Computed properties of Co2AuIn2 (P3m1)

Co2AuIn2 was derived from Ni2AuIn2 (P3m1; itself made from Ni2In3 by substitution) by replacing Ni by Co.

Structure relaxed by PBEsol in the program Quantum ESPRESSO. Also run on that structure: r2SCAN (our DFT code). Relaxed separately: the machine-learned potential PET-OMat-S.

Computing times, on virtual CPUs of a shared Intel Xeon (Granite Rapids) server
Method | k-points | One run
PBEsol (Quantum ESPRESSO) | 10×10×7 | 5.3 min on 8 CPUs
r2SCAN (our DFT code) | 10×10×7 | not given
PET-OMat-S | n/a | under 1 s on 1 CPU
One run is the wall time to compute the 5-atom cell from scratch, at fixed geometry with those k-points, plus any analysis of its bands, orbitals and charges, which differs between methods.

The density of states is a broadened average over interpolated bands, and can be 20% or more from the value at the Fermi level itself. The spins were started parallel, and another order may lie lower.

data_Co2AuIn2
_symmetry_space_group_name_H-M 'P3m1'
_symmetry_Int_Tables_number 156
_cell_length_a 4.277
_cell_length_b 4.277
_cell_length_c 5.218
_cell_angle_alpha 90
_cell_angle_beta 90
_cell_angle_gamma 120
loop_
_atom_site_label
_atom_site_fract_x
_atom_site_fract_y
_atom_site_fract_z
Co1 0.6667 0.3333 0.8873
Co2 0.3333 0.6667 0.1317
In1 0.6667 0.3333 0.3798
In2 0 0 0.9645
Au1 0.3333 0.6667 0.6366

At 0 K, PET-OMat-S finds no imaginary vibration in a supercell of 40 atoms. In PBEsol it is unstable against its elements.

Property | PBEsol | PET-OMat-S | r2SCAN
Formation energy (eV/atom) | 0.103 | 0.090 | n/a
Spin moment per atom (μB) | 0.38 | n/a | 0.58
Volume per atom (Å³) | 16.53 | 17.33 | n/a
Bulk modulus (GPa) | n/a | 99 | n/a
Density of states at E_F (states/eV per atom) | 1.31 | n/a | 0.62

It has no band gap in PBEsol, and the states at the Fermi level are mainly Co d. In our DFT code, PBEsol gives a spin moment per atom of 0.30 μB.